Computed properties of La2SnN2Se2 (I4/mmm)

La2SnN2Se2 was built from La2ZrN2Se2 (I4/mmm) by replacing Zr by Sn.

HSE06: hybrid DFT (VASP), gave the structure
r2SCAN: meta-GGA DFT (VASP), relaxed for itself

Computing times, on virtual CPUs of a shared Intel Xeon server
Method | k-points | One run
HSE06 (VASP) | 4×4×4 | 10 min on 16 CPUs
r2SCAN (VASP) | 6×6×6 | 3.3 min on 2 CPUs
MGGAC (VASP) | 6×6×6 | 3.8 min on 1 CPU
HSE12 (VASP) | 3×3×3 | 2.6 min on 4 CPUs
RPA@r2SCAN (VASP) | n/a | 3 h on 16 CPUs
One run is the wall time to compute the 7-atom cell from scratch, at fixed geometry with those k-points, plus any analysis of its bands, orbitals and charges, which differs between methods. Semilocal runs correct the energies, forces and stresses of HSE06 (VASP) for a coarse k-mesh, and a single run's time leaves them out. The RPA's time for a cell covers about twenty starts of its program, on the primitive cell and several k-meshes, which count as one run.

A machine-learned potential finds that this structure, once disturbed, distorts and gains at least 31 meV per atom. The HSE06 k-mesh is coarse, which can put its gap about 0.05 eV off.

The crystal is tetragonal (I4/mmm). Its primitive cell in JSON:
{"lattice_angstrom": [[-4.2013, 0.0, 0.0], [0.0, 4.2013, 0.0], [2.1007, -2.1007, -7.8428]], "species": ["N", "N", "Se", "Se", "Sn", "La", "La"], "fractional": [[0.0, 0.5, 0.0], [0.5, 0.0, 0.0], [0.8224, 0.8224, 0.6448], [0.1776, 0.1776, 0.3552], [0.0, 0.0, 0.0], [0.6121, 0.6121, 0.2242], [0.3879, 0.3879, 0.7758]]}

At 0 K, PBEsol in the program VASP finds no imaginary vibration at the zone centre, though the machine-learned potential PET-OMat-S+D3(BJ) finds it unstable, with imaginary vibration in a supercell of 28 atoms (down to 157i cm⁻¹). The RPA's numerical error is about 5 meV per atom in a crystal with a clear gap and 15 in one without, or at times three times that, so it doesn't resolve smaller differences. In RPA@r2SCAN (VASP), at the HSE06 geometry, this crystal's formation energy from the elements is −1.317 eV/atom.

Property | HSE06 | r2SCAN
Band gap (eV) | 1.24 | 0.66
Formation energy (eV/atom) | −1.328 | −1.434
Volume per atom (Å³) | 19.78 | 20.03
Harmonic-mean electron mass (m_e) | n/a | 0.158

In HSE06 the gap is nearly direct; the conduction edge is mainly Sn s. Local-orbital PBEsol in the program PySCF disagrees on the band gap, giving 0.19 eV. BLYP in the program Quantum ESPRESSO disagrees on the band gap, giving 0.28 eV.